Relaxed structures: CsRb2Ir3S6

In CsRb2Ir3S6, every S atom was replaced by O, Se or Te. Each began in the structure of CsRb2Ir3S6, and the atoms and the lattice relaxed within its symmetry.

CsRb2Ir3O6 (Cm), relaxed in HSE06:
{"group": "Cm", "cell": {"a": 5.69, "b": 9.856, "c": 6.405, "beta": 107.23}, "sites": [["Cs", "2a", 0.4985, 0.5, 0.9961], ["Ir", "2a", 0.1714, 0, 0.5148], ["Ir", "4b", 0.1717, 0.3334, 0.5148], ["O", "2a", 0.0497, 0.5, 0.6579], ["O", "2a", 0.2876, 0.5, 0.3678], ["O", "4b", 0.0541, 0.1674, 0.6578], ["O", "4b", 0.2902, 0.1675, 0.368], ["Rb", "4b", 0.4968, 0.1667, 0.9901]]}

CsRb2Ir3O6 (Cm), relaxed in PBEsol:
{"group": "Cm", "cell": {"a": 5.711, "b": 9.892, "c": 6.311, "beta": 107.55}, "sites": [["Cs", "2a", 0.002, 0, 0.0054], ["Ir", "2a", 0.3283, 0.5, 0.4843], ["Ir", "4b", 0.3279, 0.1666, 0.4841], ["O", "2a", 0.212, 0, 0.6303], ["O", "2a", 0.4505, 0, 0.343], ["O", "4b", 0.2091, 0.3324, 0.6303], ["O", "4b", 0.4463, 0.3326, 0.3431], ["Rb", "4b", 0.004, 0.3333, 0.012]]}

CsRb2Ir3O6 (Cm), relaxed in r2SCAN:
{"group": "Cm", "cell": {"a": 5.731, "b": 9.926, "c": 6.4, "beta": 107.36}, "sites": [["Cs", "2a", 0.0013, 0, 0.0033], ["Ir", "2a", 0.3284, 0.5, 0.4848], ["Ir", "4b", 0.3282, 0.1666, 0.4849], ["O", "2a", 0.2129, 0, 0.6323], ["O", "2a", 0.4505, 0, 0.3421], ["O", "4b", 0.2097, 0.3323, 0.6322], ["O", "4b", 0.4458, 0.3326, 0.3422], ["Rb", "4b", 0.0034, 0.3333, 0.0103]]}

CsRb2Ir3Se6 (Cm), relaxed in PBEsol:
{"group": "Cm", "cell": {"a": 6.734, "b": 11.664, "c": 7.679, "beta": 107.02}, "sites": [["Cs", "2a", 0.4984, 0.5, 0.9982], ["Ir", "2a", 0.1693, 0, 0.5092], ["Ir", "4b", 0.1711, 0.3335, 0.5127], ["Rb", "4b", 0.0015, 0.333, 0.003], ["Se", "2a", 0.051, 0.5, 0.6659], ["Se", "2a", 0.2821, 0.5, 0.3537], ["Se", "4b", 0.0575, 0.1674, 0.6659], ["Se", "4b", 0.2858, 0.1678, 0.354]]}

CsRb2Ir3Se6 (Cm), relaxed in r2SCAN:
{"group": "Cm", "cell": {"a": 6.743, "b": 11.679, "c": 7.864, "beta": 106.63}, "sites": [["Cs", "2a", 0.4991, 0.5, 0.0004], ["Ir", "2a", 0.1691, 0, 0.5083], ["Ir", "4b", 0.1707, 0.3335, 0.5118], ["Rb", "4b", 0.0021, 0.333, 0.0048], ["Se", "2a", 0.0506, 0.5, 0.6664], ["Se", "2a", 0.281, 0.5, 0.3521], ["Se", "4b", 0.058, 0.1675, 0.6664], ["Se", "4b", 0.2855, 0.1681, 0.3524]]}

CsRb2Ir3Te6 (Cm), relaxed in PBEsol:
{"group": "Cm", "cell": {"a": 7.136, "b": 12.36, "c": 8.286, "beta": 106.72}, "sites": [["Cs", "2a", 0.499, 0.5, 0.0006], ["Ir", "2a", 0.1687, 0, 0.5071], ["Ir", "4b", 0.1706, 0.3335, 0.5111], ["Rb", "4b", 0.0028, 0.333, 0.0067], ["Te", "2a", 0.0511, 0.5, 0.6658], ["Te", "2a", 0.2816, 0.5, 0.3521], ["Te", "4b", 0.0575, 0.1672, 0.6659], ["Te", "4b", 0.2853, 0.1678, 0.3525]]}

CsRb2Ir3Te6 (Cm), relaxed in r2SCAN:
{"group": "Cm", "cell": {"a": 7.159, "b": 12.4, "c": 8.478, "beta": 106.38}, "sites": [["Cs", "2a", 0.4996, 0.5, 0.0027], ["Ir", "2a", 0.1686, 0, 0.5064], ["Ir", "4b", 0.1703, 0.3335, 0.5105], ["Rb", "4b", 0.0031, 0.333, 0.0078], ["Te", "2a", 0.0507, 0.5, 0.6656], ["Te", "2a", 0.2809, 0.5, 0.3515], ["Te", "4b", 0.0577, 0.1672, 0.6657], ["Te", "4b", 0.2853, 0.168, 0.3519]]}

CsRb2Ir3Se6 (Cm), held on the lattice of CsRb2Ir3S6, relaxed in HSE06:
{"group": "Cm", "cell": {"a": 6.429, "b": 11.135, "c": 7.525, "beta": 106.57}, "sites": [["Cs", "2a", 0.4988, 0.5, 0.0006], ["Ir", "2a", 0.1683, 0, 0.5071], ["Ir", "4b", 0.1714, 0.3337, 0.5129], ["Rb", "4b", 0.0022, 0.3324, 0.0045], ["Se", "2a", 0.0527, 0.5, 0.6771], ["Se", "2a", 0.2758, 0.5, 0.3404], ["Se", "4b", 0.0623, 0.1673, 0.677], ["Se", "4b", 0.2827, 0.1686, 0.342]]}

CsRb2Ir3Se6 (Cm), held on the lattice of CsRb2Ir3S6, relaxed in PBEsol:
{"group": "Cm", "cell": {"a": 6.435, "b": 11.146, "c": 7.365, "beta": 106.95}, "sites": [["Cs", "2a", 0.498, 0.5, 0.999], ["Ir", "2a", 0.1683, 0, 0.5077], ["Ir", "4b", 0.172, 0.3338, 0.5146], ["Rb", "4b", 0.0018, 0.3323, 0.0028], ["Se", "2a", 0.0531, 0.5, 0.6788], ["Se", "2a", 0.2751, 0.5, 0.3391], ["Se", "4b", 0.0629, 0.1671, 0.6787], ["Se", "4b", 0.2824, 0.1687, 0.3407]]}

CsRb2Ir3Se6 (Cm), held on the lattice of CsRb2Ir3S6, relaxed in r2SCAN:
{"group": "Cm", "cell": {"a": 6.451, "b": 11.175, "c": 7.537, "beta": 106.6}, "sites": [["Cs", "2a", 0.4986, 0.5, 0.0007], ["Ir", "2a", 0.1683, 0, 0.5072], ["Ir", "4b", 0.1716, 0.3337, 0.5136], ["Rb", "4b", 0.0022, 0.3323, 0.0043], ["Se", "2a", 0.0524, 0.5, 0.6778], ["Se", "2a", 0.275, 0.5, 0.3395], ["Se", "4b", 0.0628, 0.1673, 0.6777], ["Se", "4b", 0.2826, 0.1688, 0.3409]]}
